Relaxed structures: FeCo2Ni

Films of FeCo2Ni with (110) faces were cut to different thicknesses. Each has the bulk's composition, and bare surfaces. The in-plane lattice was held at the bulk's, and all atoms relaxed.

FeCo2Ni (P4/mmm), spin-polarized, relaxed in PBEsol (Quantum ESPRESSO):
{"group": "P4/mmm", "cell": {"a": 2.444, "c": 7.087}, "sites": [["Co", "2h", 0.5, 0.5, 0.2542], ["Fe", "1a", 0, 0, 0], ["Ni", "1b", 0, 0, 0.5]]}

The (110) surface of FeCo2Ni (P4/mmm), 3.5 Å film, spin-polarized, relaxed in PBEsol (Quantum ESPRESSO):
8
Lattice="7.0882 0 0 0 3.4571 0 0 0 14.7287" pbc="T T F"
Fe 0 1.729 6.406
Co 1.736 0 6.618
Co 5.352 0 6.618
Ni 3.544 1.729 6.562
Co 1.736 1.729 8.111
Co 5.352 1.729 8.111
Ni 3.544 0 8.167
Fe 0 0 8.323

The (110) surface of FeCo2Ni (P4/mmm), 5.2 Å film, spin-polarized, relaxed in PBEsol (Quantum ESPRESSO):
12
Lattice="7.0882 0 0 0 3.4571 0 0 0 16.4573" pbc="T T F"
Fe 0 1.729 6.421
Co 1.749 0 6.572
Co 5.339 0 6.572
Ni 3.544 1.729 6.553
Fe 0 0 8.229
Ni 3.544 0 8.229
Co 1.791 1.729 8.229
Co 5.297 1.729 8.229
Co 1.749 0 9.886
Co 5.339 0 9.886
Ni 3.544 1.729 9.905
Fe 0 1.729 10.036

The (110) surface of FeCo2Ni (P4/mmm), 6.9 Å film, spin-polarized, relaxed in PBEsol (Quantum ESPRESSO):
16
Lattice="7.0882 0 0 0 3.4571 0 0 0 18.186" pbc="T T F"
Fe 0 1.729 6.398
Ni 3.544 1.729 6.546
Co 1.754 0 6.586
Co 5.334 0 6.586
Fe 0 0 8.22
Ni 3.544 0 8.223
Co 1.79 1.729 8.189
Co 5.298 1.729 8.189
Co 1.79 0 9.997
Co 5.298 0 9.997
Fe 0 1.729 9.966
Ni 3.544 1.729 9.963
Ni 3.544 0 11.64
Co 1.754 1.729 11.6
Co 5.334 1.729 11.6
Fe 0 0 11.788
